Relaxed structures: SnGe6Si

In SnGe6Si, one Ge atom in 24 (site 3 of 3) was replaced by B, C or Ga. All runs used one cell of 32 atoms, in which the atoms and the lattice relaxed.

SnGe6Si (I-4), relaxed in r2SCAN (our DFT code):
{"group": "I-4", "cell": {"a": 5.761, "c": 11.464}, "sites": [["Ge", "2a", 0, 0, 0], ["Ge", "2c", 0, 0.5, 0.25], ["Ge", "8g", 0.2334, 0.742, 0.3808], ["Si", "2b", 0, 0, 0.5], ["Sn", "2d", 0, 0.5, 0.75]]}

SnGe6Si (I-4), relaxed in r2SCAN0 (our DFT code):
{"group": "I-4", "cell": {"a": 5.716, "c": 11.431}, "sites": [["Ge", "2a", 0, 0, 0], ["Ge", "2c", 0, 0.5, 0.25], ["Ge", "8g", 0.234, 0.7418, 0.3806], ["Si", "2b", 0, 0, 0.5], ["Sn", "2d", 0, 0.5, 0.75]]}

SnGe6Si (I-4), relaxed in rev-vdW-DF2 (CP2K):
{"group": "I-4", "cell": {"a": 5.868, "c": 11.659}, "sites": [["Ge", "2a", 0, 0, 0], ["Ge", "2c", 0, 0.5, 0.25], ["Ge", "8g", 0.2327, 0.7434, 0.3809], ["Si", "2b", 0, 0, 0.5], ["Sn", "2d", 0, 0.5, 0.75]]}

B substituting for Ge (site 3 of 3) in SnGe6Si (I-4), 1 in 24, relaxed in r2SCAN (our DFT code):
{"group": "I-4", "cell": {"a": 8.045, "c": 22.778}, "sites": [["B", "2d", 0, 0.5, 0.75], ["Ge", "2a", 0, 0, 0], ["Ge", "2b", 0, 0, 0.5], ["Ge", "2c", 0, 0.5, 0.25], ["Ge", "8g", 0.0038, 0.2405, 0.5649], ["Ge", "8g", 0.0041, 0.7409, 0.3157], ["Ge", "8g", 0.0043, 0.7107, 0.8069], ["Ge", "8g", 0.0044, 0.2321, 0.069], ["Ge", "8g", 0.2424, 0.2544, 0.8722], ["Si", "8g", 0.2426, 0.745, 0.8722], ["Sn", "4e", 0, 0, 0.2475], ["Sn", "4f", 0, 0.5, 0.004]]}

B substituting for Ge (site 3 of 3) in SnGe6Si (I-4), 1 in 24, relaxed in PBEsol (our DFT code):
{"group": "I-4", "cell": {"a": 8.036, "c": 22.729}, "sites": [["B", "2d", 0, 0.5, 0.75], ["Ge", "2a", 0, 0, 0], ["Ge", "2b", 0, 0, 0.5], ["Ge", "2c", 0, 0.5, 0.25], ["Ge", "8g", 0.0039, 0.2409, 0.5648], ["Ge", "8g", 0.0042, 0.7412, 0.3158], ["Ge", "8g", 0.0044, 0.7095, 0.8066], ["Ge", "8g", 0.0045, 0.2315, 0.0694], ["Ge", "8g", 0.2417, 0.2547, 0.872], ["Si", "8g", 0.2419, 0.7446, 0.8721], ["Sn", "4e", 0, 0, 0.2472], ["Sn", "4f", 0, 0.5, 0.0045]]}

B substituting for Ge (site 3 of 3) in SnGe6Si (I-4), 1 in 24, relaxed in HSE06 (our DFT code):
{"group": "I-4", "cell": {"a": 8.057, "c": 22.783}, "sites": [["B", "2d", 0, 0.5, 0.75], ["Ge", "2a", 0, 0, 0], ["Ge", "2b", 0, 0, 0.5], ["Ge", "2c", 0, 0.5, 0.25], ["Ge", "8g", 0.004, 0.241, 0.5649], ["Ge", "8g", 0.0042, 0.7412, 0.3156], ["Ge", "8g", 0.0043, 0.7106, 0.8067], ["Ge", "8g", 0.0045, 0.2323, 0.069], ["Ge", "8g", 0.2422, 0.2545, 0.8721], ["Si", "8g", 0.2423, 0.7449, 0.8721], ["Sn", "4e", 0, 0, 0.2474], ["Sn", "4f", 0, 0.5, 0.0042]]}

C substituting for Ge (site 3 of 3) in SnGe6Si (I-4), 1 in 24, relaxed in r2SCAN (our DFT code):
{"group": "I-4", "cell": {"a": 8.064, "c": 22.502}, "sites": [["C", "2d", 0, 0.5, 0.75], ["Ge", "2a", 0, 0, 0], ["Ge", "2b", 0, 0, 0.5], ["Ge", "2c", 0, 0.5, 0.25], ["Ge", "8g", 0.0034, 0.7065, 0.8057], ["Ge", "8g", 0.0041, 0.2424, 0.5634], ["Ge", "8g", 0.0042, 0.74, 0.3159], ["Ge", "8g", 0.005, 0.2278, 0.0708], ["Ge", "8g", 0.242, 0.7427, 0.6281], ["Si", "8g", 0.241, 0.2576, 0.6283], ["Sn", "4e", 0, 0, 0.2492], ["Sn", "4f", 0, 0.5, 0.0071]]}

C substituting for Ge (site 3 of 3) in SnGe6Si (I-4), 1 in 24, relaxed in PBEsol (our DFT code):
{"group": "I-4", "cell": {"a": 8.061, "c": 22.434}, "sites": [["C", "2d", 0, 0.5, 0.75], ["Ge", "2a", 0, 0, 0], ["Ge", "2b", 0, 0, 0.5], ["Ge", "2c", 0, 0.5, 0.25], ["Ge", "8g", 0.0034, 0.7052, 0.8054], ["Ge", "8g", 0.0043, 0.2431, 0.5632], ["Ge", "8g", 0.0043, 0.7404, 0.316], ["Ge", "8g", 0.0052, 0.2268, 0.0714], ["Ge", "8g", 0.2414, 0.7421, 0.6282], ["Si", "8g", 0.2403, 0.2583, 0.6285], ["Sn", "4e", 0, 0, 0.2487], ["Sn", "4f", 0, 0.5, 0.008]]}

C substituting for Ge (site 3 of 3) in SnGe6Si (I-4), 1 in 24, relaxed in r2SCAN0 (our DFT code):
{"group": "I-4", "cell": {"a": 7.999, "c": 22.445}, "sites": [["C", "2d", 0, 0.5, 0.75], ["Ge", "2a", 0, 0, 0], ["Ge", "2b", 0, 0, 0.5], ["Ge", "2c", 0, 0.5, 0.25], ["Ge", "8g", 0.0032, 0.7067, 0.8056], ["Ge", "8g", 0.0038, 0.2428, 0.5633], ["Ge", "8g", 0.0039, 0.7401, 0.3159], ["Ge", "8g", 0.0044, 0.2278, 0.0707], ["Ge", "8g", 0.2417, 0.7425, 0.6281], ["Si", "8g", 0.2409, 0.2577, 0.6282], ["Sn", "4e", 0, 0, 0.2493], ["Sn", "4f", 0, 0.5, 0.0072]]}

C substituting for Ge (site 3 of 3) in SnGe6Si (I-4), 1 in 24, relaxed in HSE06 (our DFT code):
{"group": "I-4", "cell": {"a": 8.058, "c": 22.58}, "sites": [["C", "2d", 0, 0.5, 0.75], ["Ge", "2a", 0, 0, 0], ["Ge", "2b", 0, 0, 0.5], ["Ge", "2c", 0, 0.5, 0.25], ["Ge", "8g", 0.0034, 0.7061, 0.8054], ["Ge", "8g", 0.0042, 0.2432, 0.5632], ["Ge", "8g", 0.0043, 0.7404, 0.3159], ["Ge", "8g", 0.005, 0.2275, 0.0709], ["Ge", "8g", 0.2415, 0.7424, 0.6281], ["Si", "8g", 0.2406, 0.2581, 0.6284], ["Sn", "4e", 0, 0, 0.2492], ["Sn", "4f", 0, 0.5, 0.0075]]}

Ga substituting for Ge (site 3 of 3) in SnGe6Si (I-4), 1 in 24, relaxed in r2SCAN (our DFT code):
{"group": "I-4", "cell": {"a": 8.115, "c": 23.117}, "sites": [["Ga", "2d", 0, 0.5, 0.75], ["Ge", "2a", 0, 0, 0], ["Ge", "2b", 0, 0, 0.5], ["Ge", "2c", 0, 0.5, 0.25], ["Ge", "8g", 0.0041, 0.24, 0.0646], ["Ge", "8g", 0.0041, 0.2365, 0.5661], ["Ge", "8g", 0.0042, 0.7386, 0.315], ["Ge", "8g", 0.0046, 0.7347, 0.8161], ["Ge", "8g", 0.2483, 0.7504, 0.1251], ["Si", "8g", 0.2482, 0.2498, 0.125], ["Sn", "4e", 0, 0, 0.2487], ["Sn", "4f", 0, 0.5, 0.5015]]}

Ga substituting for Ge (site 3 of 3) in SnGe6Si (I-4), 1 in 24, relaxed in PBEsol (our DFT code):
{"group": "I-4", "cell": {"a": 8.11, "c": 23.071}, "sites": [["Ga", "2d", 0, 0.5, 0.75], ["Ge", "2a", 0, 0, 0], ["Ge", "2b", 0, 0, 0.5], ["Ge", "2c", 0, 0.5, 0.25], ["Ge", "8g", 0.0042, 0.2362, 0.5663], ["Ge", "8g", 0.0042, 0.2402, 0.0646], ["Ge", "8g", 0.0043, 0.7387, 0.315], ["Ge", "8g", 0.0047, 0.7343, 0.816], ["Ge", "8g", 0.2481, 0.7504, 0.1251], ["Si", "8g", 0.2481, 0.2499, 0.125], ["Sn", "4e", 0, 0, 0.2486], ["Sn", "4f", 0, 0.5, 0.5017]]}

Ga substituting for Ge (site 3 of 3) in SnGe6Si (I-4), 1 in 24, relaxed in HSE06 (our DFT code):
{"group": "I-4", "cell": {"a": 8.115, "c": 23.228}, "sites": [["Ga", "2d", 0, 0.5, 0.75], ["Ge", "2a", 0, 0, 0], ["Ge", "2b", 0, 0, 0.5], ["Ge", "2c", 0, 0.5, 0.25], ["Ge", "8g", 0.0041, 0.2404, 0.0644], ["Ge", "8g", 0.0042, 0.2367, 0.566], ["Ge", "8g", 0.0043, 0.7388, 0.315], ["Ge", "8g", 0.0045, 0.7355, 0.8165], ["Ge", "8g", 0.2482, 0.75, 0.1249], ["Si", "8g", 0.2481, 0.2501, 0.1248], ["Sn", "4e", 0, 0, 0.2489], ["Sn", "4f", 0, 0.5, 0.5017]]}

Ga substituting for Ge (site 3 of 3) in SnGe6Si (I-4), 1 in 24, relaxed in rev-vdW-DF2 (CP2K):
{"group": "I-4", "cell": {"a": 8.262, "c": 23.525}, "sites": [["Ga", "2d", 0, 0.5, 0.75], ["Ge", "2a", 0, 0, 0], ["Ge", "2b", 0, 0, 0.5], ["Ge", "2c", 0, 0.5, 0.25], ["Ge", "8g", 0.0051, 0.2367, 0.5662], ["Ge", "8g", 0.0051, 0.2403, 0.0647], ["Ge", "8g", 0.0052, 0.739, 0.3151], ["Ge", "8g", 0.0058, 0.7341, 0.816], ["Ge", "8g", 0.2482, 0.7506, 0.1251], ["Si", "8g", 0.2482, 0.2499, 0.1249], ["Sn", "4e", 0, 0, 0.2487], ["Sn", "4f", 0, 0.5, 0.5015]]}
